Relaxed structures: HfO

In HfO, a fraction x of the Hf atoms was replaced by Mn. Every composition used one cell of 12 atoms with 6 of these sites, and the atoms and the lattice relaxed.

HfO (P-62m), relaxed in SOGGA11 (VASP):
{"group": "P-62m", "cell": {"a": 5.218, "c": 3.162}, "sites": [["Hf", "1a", 0, 0, 0], ["Hf", "2d", "1/3", "2/3", 0.5], ["O", "3f", 0, 0.4085, 0]]}

HfO (P-62m), relaxed in r2SCAN+rVV10 (our DFT code):
{"group": "P-62m", "cell": {"a": 5.194, "c": 3.167}, "sites": [["Hf", "1a", 0, 0, 0], ["Hf", "2d", "1/3", "2/3", 0.5], ["O", "3f", 0, 0.4079, 0]]}

HfO (P-62m), relaxed in HSE03 (our DFT code):
{"group": "P-62m", "cell": {"a": 5.212, "c": 3.173}, "sites": [["Hf", "1a", 0, 0, 0], ["Hf", "2d", "1/3", "2/3", 0.5], ["O", "3f", 0, 0.4076, 0]]}

Hf2MnO3 (P-62c), spin-polarized, relaxed in PBEsol (our DFT code):
{"group": "P-62c", "cell": {"a": 5.145, "c": 6.157}, "sites": [["Hf", "2a", 0, 0, 0], ["Hf", "2d", "1/3", "2/3", 0.75], ["Mn", "2c", "1/3", "2/3", 0.25], ["O", "6g", 0, 0.4012, 0]]}

Hf2MnO3 (P-62c), spin-polarized, relaxed in SOGGA11 (VASP):
{"group": "P-62c", "cell": {"a": 5.18, "c": 6.213}, "sites": [["Hf", "2a", 0, 0, 0], ["Hf", "2d", "1/3", "2/3", 0.75], ["Mn", "2c", "1/3", "2/3", 0.25], ["O", "6g", 0, 0.401, 0]]}

Hf2MnO3 (P-62c), spin-polarized, relaxed in r2SCAN+rVV10 (our DFT code):
{"group": "P-62c", "cell": {"a": 5.178, "c": 6.188}, "sites": [["Hf", "2a", 0, 0, 0], ["Hf", "2d", "1/3", "2/3", 0.75], ["Mn", "2c", "1/3", "2/3", 0.25], ["O", "6g", 0, 0.4009, 0]]}

Hf2MnO3 (P-62c), spin-polarized, relaxed in HSE03 (our DFT code):
{"group": "P-62c", "cell": {"a": 5.216, "c": 6.208}, "sites": [["Hf", "2a", 0, 0, 0], ["Hf", "2d", "1/3", "2/3", 0.75], ["Mn", "2c", "1/3", "2/3", 0.25], ["O", "6g", 0, 0.4002, 0]]}

Hf2MnO3 (P-62c), spin-polarized, relaxed in HSE06 (our DFT code):
{"group": "P-62c", "cell": {"a": 5.212, "c": 6.212}, "sites": [["Hf", "2a", 0, 0, 0], ["Hf", "2d", "1/3", "2/3", 0.75], ["Mn", "2c", "1/3", "2/3", 0.25], ["O", "6g", 0, 0.4004, 0]]}

HfMn2O3 (P-62c), spin-polarized, relaxed in PBEsol (our DFT code):
{"group": "P-62c", "cell": {"a": 5.122, "c": 5.804}, "sites": [["Hf", "2d", "1/3", "2/3", 0.75], ["Mn", "2a", 0, 0, 0], ["Mn", "2c", "1/3", "2/3", 0.25], ["O", "6g", 0, 0.3917, 0]]}

HfMn2O3 (P-62c), spin-polarized, relaxed in SOGGA11 (VASP):
{"group": "P-62c", "cell": {"a": 5.193, "c": 5.855}, "sites": [["Hf", "2d", "1/3", "2/3", 0.75], ["Mn", "2a", 0, 0, 0], ["Mn", "2c", "1/3", "2/3", 0.25], ["O", "6g", 0, 0.3993, 0]]}

HfMn2O3 (P-62c), spin-polarized, relaxed in r2SCAN+rVV10 (our DFT code):
{"group": "P-62c", "cell": {"a": 5.198, "c": 5.884}, "sites": [["Hf", "2d", "1/3", "2/3", 0.75], ["Mn", "2a", 0, 0, 0], ["Mn", "2c", "1/3", "2/3", 0.25], ["O", "6g", 0, 0.3964, 0]]}

HfMn2O3 (P-62c), spin-polarized, relaxed in HSE03 (our DFT code):
{"group": "P-62c", "cell": {"a": 5.244, "c": 5.912}, "sites": [["Hf", "2d", "1/3", "2/3", 0.75], ["Mn", "2a", 0, 0, 0], ["Mn", "2c", "1/3", "2/3", 0.25], ["O", "6g", 0, 0.399, 0]]}

HfMn2O3 (P-62c), spin-polarized, relaxed in HSE06 (our DFT code):
{"group": "P-62c", "cell": {"a": 5.24, "c": 5.91}, "sites": [["Hf", "2d", "1/3", "2/3", 0.75], ["Mn", "2a", 0, 0, 0], ["Mn", "2c", "1/3", "2/3", 0.25], ["O", "6g", 0, 0.3987, 0]]}

HfMn5O6 (P-6), spin-polarized, not the ground state, relaxed in r2SCAN (our DFT code):
{"group": "P-6", "cell": {"a": 5.296, "c": 5.84}, "sites": [["Hf", "1f", "2/3", "1/3", 0.5], ["Mn", "1c", "1/3", "2/3", 0], ["Mn", "1d", "1/3", "2/3", 0.5], ["Mn", "1e", "2/3", "1/3", 0], ["Mn", "2g", 0, 0, 0.27], ["O", "6l", 0.3904, 0.0094, 0.2545]]}

HfMn5O6 (P-6), spin-polarized, not the ground state, relaxed in SOGGA11 (VASP):
{"group": "P-6", "cell": {"a": 5.355, "c": 5.93}, "sites": [["Hf", "1f", "2/3", "1/3", 0.5], ["Mn", "1c", "1/3", "2/3", 0], ["Mn", "1d", "1/3", "2/3", 0.5], ["Mn", "1e", "2/3", "1/3", 0], ["Mn", "2g", 0, 0, 0.2536], ["O", "6l", 0.3952, 0.0123, 0.2636]]}

HfMn5O6 (P-6), spin-polarized, not the ground state, relaxed in r2SCAN+rVV10 (our DFT code):
{"group": "P-6", "cell": {"a": 5.276, "c": 5.826}, "sites": [["Hf", "1f", "2/3", "1/3", 0.5], ["Mn", "1c", "1/3", "2/3", 0], ["Mn", "1d", "1/3", "2/3", 0.5], ["Mn", "1e", "2/3", "1/3", 0], ["Mn", "2g", 0, 0, 0.2694], ["O", "6l", 0.3905, 0.0088, 0.2541]]}

HfMn5O6 (P-6), spin-polarized, not the ground state, relaxed in HSE03 (our DFT code):
{"group": "P-6", "cell": {"a": 5.315, "c": 5.906}, "sites": [["Hf", "1f", "2/3", "1/3", 0.5], ["Mn", "1c", "1/3", "2/3", 0], ["Mn", "1d", "1/3", "2/3", 0.5], ["Mn", "1e", "2/3", "1/3", 0], ["Mn", "2g", 0, 0, 0.2504], ["O", "6l", 0.3979, 0.0099, 0.261]]}

HfMn5O6 (P-6), spin-polarized, not the ground state, relaxed in HSE06 (our DFT code):
{"group": "P-6", "cell": {"a": 5.313, "c": 5.904}, "sites": [["Hf", "1f", "2/3", "1/3", 0.5], ["Mn", "1c", "1/3", "2/3", 0], ["Mn", "1d", "1/3", "2/3", 0.5], ["Mn", "1e", "2/3", "1/3", 0], ["Mn", "2g", 0, 0, 0.2503], ["O", "6l", 0.3985, 0.0099, 0.2611]]}

MnO (P-62m), spin-polarized, relaxed in r2SCAN (our DFT code) (doubtful):
{"group": "P-62m", "cell": {"a": 5.295, "c": 2.886}, "sites": [["Mn", "1a", 0, 0, 0], ["Mn", "2d", "1/3", "2/3", 0.5], ["O", "3f", 0, 0.379, 0]]}

MnO (P-62m), spin-polarized, relaxed in PBEsol (our DFT code) (doubtful):
{"group": "P-62m", "cell": {"a": 4.949, "c": 2.759}, "sites": [["Mn", "1a", 0, 0, 0], ["Mn", "2d", "1/3", "2/3", 0.5], ["O", "3f", 0, 0.3823, 0]]}

MnO (P-62m), spin-polarized, relaxed in SOGGA11 (VASP):
{"group": "P-62m", "cell": {"a": 5.324, "c": 2.926}, "sites": [["Mn", "1a", 0, 0, 0], ["Mn", "2d", "1/3", "2/3", 0.5], ["O", "3f", 0, 0.3852, 0]]}

MnO (P-62m), spin-polarized, relaxed in r2SCAN+rVV10 (our DFT code):
{"group": "P-62m", "cell": {"a": 5.271, "c": 2.874}, "sites": [["Mn", "1a", 0, 0, 0], ["Mn", "2d", "1/3", "2/3", 0.5], ["O", "3f", 0, 0.3807, 0]]}

MnO (P-62m), spin-polarized, relaxed in HSE03 (our DFT code):
{"group": "P-62m", "cell": {"a": 5.356, "c": 2.93}, "sites": [["Mn", "1a", 0, 0, 0], ["Mn", "2d", "1/3", "2/3", 0.5], ["O", "3f", 0, 0.3701, 0]]}

MnO (P-62m), spin-polarized, relaxed in HSE06 (our DFT code):
{"group": "P-62m", "cell": {"a": 5.354, "c": 2.928}, "sites": [["Mn", "1a", 0, 0, 0], ["Mn", "2d", "1/3", "2/3", 0.5], ["O", "3f", 0, 0.3701, 0]]}
